Relaxed structures: RbKSn2O3

Biaxial strain was applied to RbKSn2O3 in the (0001) plane. Positive strain is tensile. Indices refer to the conventional cell of the ordered crystal (R-3m). The atoms and the rest of the lattice relaxed, so that the only stress is the imposed one.

RbKSn2O3 (R-3m), -1% biaxial strain in the (0001) plane, relaxed in PBEsol (VASP):
{"group": "R-3m", "cell": {"a": 6.034, "c": 14.398}, "sites": [["K", "3a", 0, 0, 0], ["O", "9d", 0, 0.5, 0.5], ["Rb", "3b", 0, 0, 0.5], ["Sn", "6c", 0, 0, 0.2412]]}

RbKSn2O3 (R-3m), -0.5% biaxial strain in the (0001) plane, relaxed in PBEsol (VASP):
{"group": "R-3m", "cell": {"a": 6.065, "c": 14.378}, "sites": [["K", "3a", 0, 0, 0], ["O", "9d", 0, 0.5, 0.5], ["Rb", "3b", 0, 0, 0.5], ["Sn", "6c", 0, 0, 0.2408]]}

RbKSn2O3 (R-3m), +0.5% biaxial strain in the (0001) plane, relaxed in PBEsol (VASP):
{"group": "R-3m", "cell": {"a": 6.126, "c": 14.35}, "sites": [["K", "3a", 0, 0, 0], ["O", "9d", 0, 0.5, 0.5], ["Rb", "3b", 0, 0, 0.5], ["Sn", "6c", 0, 0, 0.24]]}

RbKSn2O3 (R-3m), +1% biaxial strain in the (0001) plane, relaxed in PBEsol (VASP):
{"group": "R-3m", "cell": {"a": 6.156, "c": 14.336}, "sites": [["K", "3a", 0, 0, 0], ["O", "9d", 0, 0.5, 0.5], ["Rb", "3b", 0, 0, 0.5], ["Sn", "6c", 0, 0, 0.2396]]}

RbKSn2O3 (R-3m), +1% biaxial strain in the (0001) plane, other dimensions held, relaxed in PBEsol (VASP):
{"group": "R-3m", "cell": {"a": 6.156, "c": 14.364}, "sites": [["K", "3a", 0, 0, 0], ["O", "9d", 0, 0.5, 0.5], ["Rb", "3b", 0, 0, 0.5], ["Sn", "6c", 0, 0, 0.2395]]}
